Relaxed structures: Pb2Ti4O9F2

One point defect at a time was put into Pb2Ti4O9F2: O vacancy (site 4 of 5); F vacancy; Pb interstitial. The perfect cell has 34 atoms. Its lattice was held, and the atoms relaxed.

A neutral O vacancy (site 4 of 5) in Pb2Ti4O9F2 (C2/m), 34-atom cell, relaxed in r2SCAN:
33
Lattice="0 -7.6362 0 7.3869 1.909 0.0447 0.3236 1.909 7.5017" pbc="T T T"
O 7.366 -1.734 0.066
F 2.713 -3.823 0.511
F 2.712 0.01 0.473
Pb 5.038 -0.033 1.229
Pb 4.982 -3.779 1.259
Ti 0.755 -3.807 1.71
Ti 0.778 -0.013 1.674
O 1.171 -5.722 1.796
O 1.232 -1.915 1.853
O 4.057 -5.677 2.502
O 4.096 -1.952 2.569
O 6.657 -1.896 2.709
O 6.667 1.899 2.652
O 2.204 0.002 3.179
O 2.106 -3.82 3.293
Ti 2.37 -5.73 3.41
Ti 2.401 -1.899 3.422
Ti 5.285 1.907 4.051
Ti 5.356 -1.907 4.199
O 5.573 -3.867 4.348
O 5.573 0.053 4.357
O 1.016 -5.875 4.847
O 1.051 -1.772 4.888
O 3.646 -1.917 5.019
O 3.596 1.917 4.971
O 6.555 -1.91 5.724
Ti 6.928 -3.825 5.853
Ti 6.937 0.001 5.866
Pb 2.738 -3.823 6.291
Pb 2.608 0.014 6.31
F 5.032 -3.872 7.013
F 5.044 0.053 7.031
O 0.333 1.714 7.488

A neutral O vacancy (site 4 of 5) in Pb2Ti4O9F2 (C2/m), 34-atom cell, relaxed in PBEsol:
33
Lattice="0 -7.6059 0 7.3663 1.9015 0.0372 0.3153 1.9015 7.4826" pbc="T T T"
O 7.342 -1.695 0.061
F 2.693 -3.81 0.503
F 2.699 0.014 0.463
Pb 5.06 -0.04 1.203
Pb 4.971 -3.753 1.263
Ti 0.753 -3.792 1.709
Ti 0.779 -0.013 1.665
O 1.159 -5.698 1.783
O 1.228 -1.908 1.848
O 4.04 -5.659 2.489
O 4.083 -1.938 2.562
O 6.636 1.891 2.624
O 6.628 -1.889 2.693
O 2.186 0.002 3.17
O 2.088 -3.805 3.293
Ti 2.356 -5.708 3.403
Ti 2.397 -1.888 3.414
Ti 5.252 1.898 4.016
Ti 5.342 -1.896 4.193
O 5.553 -3.858 4.327
O 5.561 0.059 4.339
O 1.005 -5.868 4.834
O 1.05 -1.753 4.886
O 3.634 -1.908 5.009
O 3.576 1.907 4.955
O 6.565 -1.903 5.708
Ti 6.898 -3.807 5.833
Ti 6.911 -0.004 5.849
Pb 2.724 -3.805 6.271
Pb 2.551 0.015 6.298
F 5.027 -3.846 6.994
F 5.034 0.04 7.01
O 0.329 1.671 7.463

A neutral F vacancy in Pb2Ti4O9F2 (C2/m), 34-atom cell, relaxed in r2SCAN:
33
Lattice="0 -7.6362 0 7.3869 1.909 0.0447 0.3236 1.909 7.5017" pbc="T T T"
O 7.345 -5.655 0.061
F 2.686 -0.016 0.474
Pb 4.968 -0.086 1.252
Pb 5.309 -3.952 1.373
Ti 0.81 0.003 1.666
O 1.251 -5.695 1.767
Ti 0.71 -3.805 1.753
O 1.197 -1.916 1.786
O 4.12 -5.71 2.562
O 4.085 -1.909 2.56
O 6.604 -1.957 2.678
O 6.699 1.994 2.694
O 2.174 -3.812 3.177
O 2.184 0.013 3.224
Ti 2.393 -5.72 3.368
Ti 2.373 -1.9 3.394
Ti 5.269 -1.906 4.179
Ti 5.356 1.895 4.153
O 5.506 -3.815 4.344
O 5.521 0.003 4.318
O 0.996 -1.911 4.809
O 1.054 -5.711 4.876
O 3.567 -1.906 5.018
O 3.599 1.909 5.026
O 6.499 -1.903 5.731
Ti 6.918 -3.804 5.844
O 6.502 1.913 5.757
Ti 6.943 -0.007 5.867
Pb 2.675 -3.892 6.218
Pb 2.694 0.063 6.185
F 4.931 -3.756 7.103
F 4.987 -0.035 7.088
O 0.441 -1.923 7.49

A neutral F vacancy in Pb2Ti4O9F2 (C2/m), 34-atom cell, relaxed in PBEsol:
33
Lattice="0 -7.6059 0 7.3663 1.9015 0.0372 0.3153 1.9015 7.4826" pbc="T T T"
O 7.308 -5.631 0.063
F 2.663 -0.015 0.457
Pb 4.949 -0.073 1.236
Pb 5.318 -3.918 1.351
Ti 0.809 0.002 1.664
O 1.24 -5.674 1.762
Ti 0.71 -3.789 1.75
O 1.201 -1.911 1.77
O 4.111 -5.68 2.546
O 4.074 -1.915 2.548
O 6.577 -1.936 2.66
O 6.687 1.968 2.696
O 2.156 -3.8 3.186
O 2.188 0.012 3.213
Ti 2.392 -5.697 3.356
Ti 2.364 -1.895 3.381
Ti 5.341 1.889 4.136
Ti 5.249 -1.898 4.162
O 5.495 -3.799 4.324
O 5.496 0.001 4.305
O 0.99 -1.889 4.795
O 1.059 -5.705 4.876
O 3.551 -1.904 5.003
O 3.589 1.907 5.003
O 6.487 -1.896 5.708
Ti 6.89 -3.791 5.824
Ti 6.915 -0.005 5.847
O 6.47 1.905 5.753
Pb 2.653 0.065 6.148
Pb 2.635 -3.876 6.186
F 4.896 -3.728 7.09
F 4.974 -0.054 7.084
O 0.446 -1.92 7.467

A neutral Pb interstitial in Pb2Ti4O9F2 (C2/m), 34-atom cell, relaxed in r2SCAN:
35
Lattice="0 -7.6362 0 7.3869 1.909 0.0447 0.3236 1.909 7.5017" pbc="T T T"
F 2.601 -3.64 0.657
F 2.477 -0.747 0.909
Pb 5.135 -3.716 1.32
O 1.332 -5.799 1.613
Ti 0.945 -3.929 1.792
Pb 5.911 -0.172 1.827
Ti 0.847 0.02 1.762
O 0.788 -1.981 1.989
O 4.08 -5.645 2.529
O 4.115 -1.963 2.622
O 6.693 -2.143 2.72
O 6.671 2.051 2.736
Ti 2.35 -1.885 3.265
Ti 2.376 -5.767 3.351
O 2.126 -0.008 3.369
O 2.098 -3.828 3.461
Ti 5.245 1.949 4.044
Ti 5.198 -1.98 4.239
O 5.572 -0.001 4.172
O 5.439 -3.83 4.404
O 0.985 -5.792 4.834
O 0.962 -1.788 4.884
O 3.523 -1.885 5.01
O 3.602 1.783 4.988
O 6.688 -1.859 5.605
O 6.328 1.947 5.838
Ti 6.921 -3.796 5.9
Pb 1.918 -3.637 5.893
Ti 6.795 0.045 5.928
Pb 2.325 -0.183 6.111
F 5.15 -3.239 6.919
F 4.982 -0.062 6.924
Pb 4.261 2.329 7.14
O 7.666 -0.025 7.531
O 0.334 1.903 7.496

A neutral Pb interstitial in Pb2Ti4O9F2 (C2/m), 34-atom cell, relaxed in PBEsol:
35
Lattice="0 -7.6059 0 7.3663 1.9015 0.0372 0.3153 1.9015 7.4826" pbc="T T T"
F 2.588 -3.622 0.648
F 2.472 -0.742 0.894
Pb 5.136 -3.701 1.33
O 1.331 -5.774 1.6
Ti 0.942 -3.91 1.781
Pb 5.885 -0.17 1.814
Ti 0.847 0.017 1.757
O 0.788 -1.973 1.978
O 4.067 -5.63 2.511
O 4.101 -1.948 2.613
O 6.673 -2.146 2.707
O 6.649 2.048 2.72
Ti 2.365 -5.744 3.34
Ti 2.336 -1.881 3.263
O 2.118 -0.008 3.36
O 2.083 -3.817 3.451
Ti 5.226 1.937 4.027
Ti 5.176 -1.97 4.229
O 5.549 -0.003 4.163
O 5.42 -3.817 4.387
O 0.983 -5.779 4.818
O 0.948 -1.773 4.857
O 3.498 -1.886 4.994
O 3.58 1.773 4.968
O 6.676 -1.853 5.58
O 6.306 1.94 5.821
Ti 6.897 -3.781 5.876
Pb 1.891 -3.625 5.896
Ti 6.767 0.046 5.904
Pb 2.297 -0.174 6.099
F 5.133 -3.21 6.897
F 4.97 -0.063 6.911
Pb 4.247 2.327 7.107
O 7.646 -0.027 7.508
O 0.332 1.896 7.478
